Trigonal TlMnAsI6 from first principles

The starting structure is a calculated one from the Alexandria database (agm005099788).

Structure relaxed by PBEsol in our DFT code. Also run on that structure: the hybrid HSE06 (VASP). Relaxed separately: the machine-learned potential PET-OMat-S.

Computing times, on virtual CPUs of a shared AMD EPYC server
Method | k-points | One run
PBEsol (our DFT code) | 4×4×3 | 80 s on 1 CPU
r2SCAN (VASP) | 4×4×3 | not given
HSE06 (VASP) | 2×2×2 | not given
PET-OMat-S | n/a | under 1 s on 1 CPU
PBEsol+DMFT (w2dynamics) | 6×6×4 | not given
One run is the wall time to compute the 9-atom cell from scratch, at fixed geometry with those k-points, plus any analysis of its bands, orbitals and charges, which differs between methods. DMFT's k-points and times are for primitive cells, which can have fewer atoms, and one run covers its bands and all the iterations of its loop.

Spin-orbit coupling is left out of the properties listed below, though the crystal holds I and Tl. The formation energy's elemental references include the I2 molecule and antiferromagnetic fcc Mn. Bulk TlMnAsI6 was computed with parallel spins. At its relaxed geometry under PBEsol, the lower of two antiparallel starts ends within 15 meV per magnetic atom, so the true order is left open.

The crystal is trigonal (P312). Its primitive cell in fractional coordinates:
a, b, c = 7.312, 7.312, 7.434 Å; α, β, γ = 90°, 90°, 120°
Mn 0.3333 0.6667 0.5
As 0.6667 0.3333 0.5
I 0.0015 0.3682 0.7208
I 0.6318 0.6333 0.7208
I 0.3667 0.9985 0.7208
I 0.6318 0.9985 0.2792
I 0.3667 0.3682 0.2792
I 0.0015 0.6333 0.2792
Tl 0 0 0

Mn has 6 I at 2.84 Å; Tl has 6 I at 3.39 Å; As has 6 I at 2.85 Å.

At 0 K, PBEsol finds no imaginary vibration at the zone centre.

Band gap (eV): PBEsol gives 1.09, HSE06 gives 2.17
Formation energy (eV/atom): PBEsol gives −0.523, PET-OMat-S gives −0.516
Spin moment per atom (μB): PBEsol gives 0.56, HSE06 gives 0.56
Volume per atom (Å³): PBEsol gives 38.25, PET-OMat-S gives 41.92
Bulk modulus (GPa): PBEsol gives 17, PET-OMat-S gives 13
Harmonic-mean electron mass (m_e): PBEsol gives 0.708

In PBEsol the valence edge is mainly I p and Mn d. Dynamical mean-field theory (PBEsol+DMFT in w2dynamics; U = 6.8 eV and J = 0.76 eV on Mn d; a static U of 2 eV on As p and 3 eV on I p) describes the paramagnet at 600 K. Such results depend on U and J, and a gap is typically 0.6 eV off. The paramagnet is an insulator, whose states are 14% Mn d just below the gap and 0% just above. It has a gap of about 2.0 eV and unscreened d moments of up to 4.8 μB.